Relaxed structures: MgGeO3

In MgGeO3, one Mg atom in 8 was replaced by Zn, Ga or Ag. All runs used one cell of 40 atoms, in which the atoms and the lattice relaxed.

Zn substituting for Mg in MgGeO3 (R-3), 1 in 8, relaxed in PBE:
{"group": "R3", "cell": {"a": 10.027, "c": 13.949}, "sites": [["Ge", "3a", 0, 0, 0.1549], ["Ge", "3a", 0, 0, 0.8465], ["Ge", "9b", 0.0007, 0.5004, 0.8461], ["Ge", "9b", 0.1664, 0.3345, 0.4873], ["Mg", "3a", 0, 0, 0.6408], ["Mg", "9b", 0.1669, 0.8329, 0.6928], ["Mg", "9b", 0.1676, 0.8321, 0.974], ["O", "9b", 0.0088, 0.1876, 0.5767], ["O", "9b", 0.0093, 0.6885, 0.5772], ["O", "9b", 0.012, 0.1583, 0.2428], ["O", "9b", 0.0217, 0.3463, 0.0887], ["O", "9b", 0.0217, 0.846, 0.0889], ["O", "9b", 0.1516, 0.675, 0.0884], ["O", "9b", 0.1573, 0.1451, 0.7559], ["O", "9b", 0.1756, 0.0209, 0.9109], ["Zn", "3a", 0, 0, 0.3684]]}

Ga substituting for Mg in MgGeO3 (R-3), 1 in 8, relaxed in PBE:
{"group": "R3", "cell": {"a": 10.086, "c": 13.947}, "sites": [["Ga", "3a", 0, 0, 0.362], ["Ge", "3a", 0, 0, 0.1514], ["Ge", "3a", 0, 0, 0.8464], ["Ge", "9b", 0.0006, 0.4992, 0.8479], ["Ge", "9b", 0.1659, 0.335, 0.4872], ["Mg", "3a", 0, 0, 0.6408], ["Mg", "9b", 0.0008, 0.5004, 0.3597], ["Mg", "9b", 0.0021, 0.5016, 0.6406], ["O", "9b", 0.0094, 0.6889, 0.5766], ["O", "9b", 0.0099, 0.155, 0.2449], ["O", "9b", 0.0099, 0.1884, 0.5776], ["O", "9b", 0.0209, 0.3445, 0.0895], ["O", "9b", 0.0219, 0.8447, 0.0888], ["O", "9b", 0.1575, 0.1449, 0.7555], ["O", "9b", 0.1576, 0.6743, 0.0871], ["O", "9b", 0.1754, 0.0215, 0.9111]]}

Ag substituting for Mg in MgGeO3 (R-3), 1 in 8, spin-polarized, relaxed in PBE:
{"group": "R3", "cell": {"a": 10.071, "c": 14.09}, "sites": [["Ag", "3a", 0, 0, 0.3626], ["Ge", "3a", 0, 0, 0.1508], ["Ge", "3a", 0, 0, 0.8463], ["Ge", "9b", 0, 0.5009, 0.846], ["Ge", "9b", 0.1674, 0.3365, 0.4894], ["Mg", "3a", 0, 0, 0.6408], ["Mg", "9b", 0.0004, 0.5006, 0.3609], ["Mg", "9b", 0.1667, 0.3335, 0.9745], ["O", "9b", 0.0078, 0.1596, 0.2374], ["O", "9b", 0.0083, 0.6875, 0.5794], ["O", "9b", 0.0089, 0.1872, 0.5762], ["O", "9b", 0.0214, 0.8469, 0.0878], ["O", "9b", 0.0228, 0.3489, 0.0886], ["O", "9b", 0.14, 0.6752, 0.0908], ["O", "9b", 0.1559, 0.1444, 0.7576], ["O", "9b", 0.1755, 0.0216, 0.9113]]}
